Relaxed structures: SnGeSe2

A uniaxial stress strained a sheet of SnGeSe2 in its plane, at right angles to a shortest lattice vector. Positive strain is tensile. The atoms and the rest of the lattice relaxed, so that the only stress is the imposed one.

A sheet of SnGeSe2, +0.8% uniaxial strain in its plane, at right angles to a shortest lattice vector, relaxed in PBEsol (GPAW):
4
Lattice="0 4.0549 0 -4.2671 0 0 0 0 15.8978" pbc="T T F"
Se -2.018 3.041 6.564
Ge -3.771 1.014 6.663
Se -4.06 1.014 9.165
Sn -1.767 3.041 9.235

A sheet of SnGeSe2, +1.6% uniaxial strain in its plane, at right angles to a shortest lattice vector, relaxed in PBEsol (GPAW):
4
Lattice="0 4.0391 0 -4.3009 0 0 0 0 15.8978" pbc="T T F"
Se -2.044 3.029 6.568
Ge -3.796 1.01 6.661
Se -4.097 1.01 9.161
Sn -1.771 3.029 9.237

A sheet of SnGeSe2, +3.2% uniaxial strain in its plane, at right angles to a shortest lattice vector, relaxed in PBEsol (GPAW):
4
Lattice="0 4.0092 0 -4.3687 0 0 0 0 15.8978" pbc="T T F"
Se -2.095 3.007 6.576
Ge -3.845 1.002 6.656
Se -4.173 1.002 9.154
Sn -1.779 3.007 9.241

A sheet of SnGeSe2, +3.2% uniaxial strain in its plane, at right angles to a shortest lattice vector, other dimensions held, relaxed in PBEsol (GPAW):
4
Lattice="0 4.0713 0 -4.3687 0 0 0 0 15.8978" pbc="T T F"
Se -2.105 3.054 6.578
Ge -3.84 1.018 6.66
Se -4.177 1.018 9.154
Sn -1.77 3.054 9.236
